Sb3Ga2P4As (R3m)

Sb3Ga2P4As was modelled from In3Ga2P4As (R3m; itself made from InP by substitution) by replacing In by Sb.

Method
Quantum ESPRESSO relaxed the cell in PBE, with GBRV 1.5 ultrasoft PBE pseudopotentials, cutoffs of 50 Ry for the orbitals and 400 Ry for the density, and Gaussian smearing of 0.1 eV. A copy was also relaxed with the machine-learned potential PET-MAD-S 1.6.

Computing times, on virtual CPUs of a shared server
Method | k-points | One run
PBE (Quantum ESPRESSO) | 9×9×9 | 6.9 min on 16 CPUs
LAK (VASP) | 9×9×9 | not given
PET-MAD-S 1.6 | n/a | under 1 s on 1 CPU
One run is the wall time to compute the 10-atom cell from scratch, at fixed geometry with those k-points, plus any analysis of its bands, orbitals and charges, which differs between methods.

The cell's proportions changed by 43% as it relaxed. A machine-learned potential finds that this structure, once disturbed, distorts and gains at least 39 meV per atom. The density of states is a broadened average over interpolated bands, and can be 20% or more from the value at the Fermi level itself. The formation energy's elemental references include orthorhombic P.

Structure
Trigonal, R3m (No. 160, hexagonal axes), with a = 3.863 Å, c = 67.941 Å
P 3a (0, 0, 0.5613), 3a (0, 0, 0.1496), 3a (0, 0, 0.7376), 3a (0, 0, 0.3569)
Ga 3a (0, 0, 0.5981), 3a (0, 0, 0.3949)
As 3a (0, 0, 0.9450)
Sb 3a (0, 0, 0.0032), 3a (0, 0, 0.2076), 3a (0, 0, 0.7957)

Properties
Property | PBE | PET-MAD-S 1.6
Formation energy (eV/atom) | 0.058 | 0.027
Volume per atom (Å³) | 29.27 | 28.62
Density of states at E_F (states/eV per atom) | 0.17 | n/a

It has no band gap in PBE.

Stability
At 0 K, PET-MAD-S 1.6 finds a vibration that is very soft or unstable. In PBE it is unstable against its elements.